Relaxed structures: In5GaSe6

Sheets with different numbers of layers were taken from layered In5GaSe6, stacked as in the bulk. Each sheet stands free in vacuum, and its atoms and in-plane lattice relaxed.

In5GaSe6 (Cm), relaxed in r2SCAN+D3(BJ):
{"group": "Cm", "cell": {"a": 16.944, "b": 3.971, "c": 12.414, "beta": 124.43}, "sites": [["Ga", "2a", 0.3526, 0.5, 0.0405], ["In", "2a", 0.0177, 0.5, 0.3691], ["In", "2a", 0.1655, 0.5, 0.3338], ["In", "2a", 0.1866, 0, 0.7041], ["In", "2a", 0.3324, 0, 0.6648], ["In", "2a", 0.4907, 0.5, 0.0029], ["Se", "2a", 0.0074, 0.5, 0.8768], ["Se", "2a", 0.062, 0.5, 0.6112], ["Se", "2a", 0.1727, 0, 0.2013], ["Se", "2a", 0.2437, 0, 0.9524], ["Se", "2a", 0.3451, 0.5, 0.5362], ["Se", "2a", 0.3929, 0.5, 0.2644]]}

In5GaSe6 (Cm), relaxed in rVV10:
{"group": "Cm", "cell": {"a": 16.798, "b": 4.065, "c": 12.526, "beta": 123.27}, "sites": [["Ga", "2a", 0.3504, 0.5, 0.0403], ["In", "2a", 0.0155, 0.5, 0.3696], ["In", "2a", 0.1673, 0.5, 0.3334], ["In", "2a", 0.1848, 0, 0.7052], ["In", "2a", 0.3347, 0, 0.6648], ["In", "2a", 0.4927, 0.5, 0.0019], ["Se", "2a", 0.0118, 0.5, 0.8758], ["Se", "2a", 0.0586, 0.5, 0.6122], ["Se", "2a", 0.1764, 0, 0.2007], ["Se", "2a", 0.2393, 0, 0.9531], ["Se", "2a", 0.3487, 0.5, 0.5354], ["Se", "2a", 0.3892, 0.5, 0.2652]]}

A sheet of In5GaSe6 (Cm), 1 layer, relaxed in r2SCAN+D3(BJ):
12
Lattice="10.5114 -0.0011 0 -0.7483 3.8962 0 0 0 18.4608" pbc="T T F"
Se 5.253 3.029 6.529
Se 2.21 0.424 6.604
Se 9.042 1.737 6.688
In 6.73 1.293 7.845
In 3.012 2.598 7.84
In 0.011 0.002 8.013
Ga 0.03 0.006 10.642
In 6.741 1.295 10.624
In 2.982 2.593 10.621
Se 9.118 1.751 11.731
Se 2.13 0.409 11.852
Se 5.243 3.027 11.945

A sheet of In5GaSe6 (Cm), 1 layer, relaxed in rVV10:
12
Lattice="10.7151 -0.0023 0 -0.7633 3.9741 0 0 0 18.4608" pbc="T T F"
Se 5.355 3.089 6.482
Se 2.253 0.433 6.554
Se 9.216 1.77 6.634
In 6.862 1.318 7.824
In 3.069 2.65 7.816
In 0.008 0.002 7.986
In 6.875 1.32 10.65
In 3.039 2.644 10.644
Ga 0.027 0.005 10.662
Se 9.294 1.785 11.786
Se 2.172 0.417 11.9
Se 5.345 3.087 11.995

A sheet of In5GaSe6 (Cm), 2 layers, relaxed in r2SCAN+D3(BJ):
24
Lattice="10.5195 -0.0007 0 -0.7488 3.8984 0 0 0 26.7717" pbc="T T F"
Se 5.255 3.03 6.481
Se 2.209 0.424 6.566
Se 9.054 1.739 6.643
In 6.738 1.294 7.792
In 3.015 2.6 7.796
In 0.009 0.002 7.974
Ga 0.025 0.005 10.605
In 6.755 1.297 10.568
In 2.985 2.594 10.575
Se 9.122 1.752 11.694
Se 2.133 0.41 11.802
Se 5.255 3.03 11.88
Se 4.462 0.857 14.899
Se 0.679 2.151 14.972
Se 7.517 3.465 15.031
In 2.223 0.427 16.21
In 5.206 3.021 16.197
In 8.992 1.727 16.363
In 2.195 0.422 18.987
Ga 9.01 1.731 18.994
In 5.212 3.022 18.976
Se 7.589 3.479 20.083
Se 0.59 2.134 20.21
Se 4.464 0.857 20.298

A sheet of In5GaSe6 (Cm), 2 layers, relaxed in rVV10:
24
Lattice="10.7408 -0.0018 0 -0.7649 3.9825 0 0 0 26.7717" pbc="T T F"
Se 2.253 0.433 6.549
Se 5.365 3.095 6.464
Se 9.245 1.776 6.623
In 6.882 1.322 7.797
In 3.077 2.656 7.8
In 0.004 0.001 7.981
In 6.902 1.326 10.621
In 3.047 2.65 10.627
Ga 0.02 0.004 10.661
Se 9.309 1.788 11.785
Se 2.181 0.419 11.88
Se 5.367 3.096 11.954
Se 4.556 0.875 14.825
Se 0.698 2.199 14.895
Se 7.673 3.538 14.941
In 5.319 3.086 16.146
In 2.27 0.436 16.163
In 9.178 1.763 16.3
In 2.241 0.43 18.987
Ga 9.195 1.766 18.98
In 5.327 3.088 18.973
Se 7.75 3.553 20.104
Se 0.6 2.18 20.226
Se 4.56 0.876 20.316
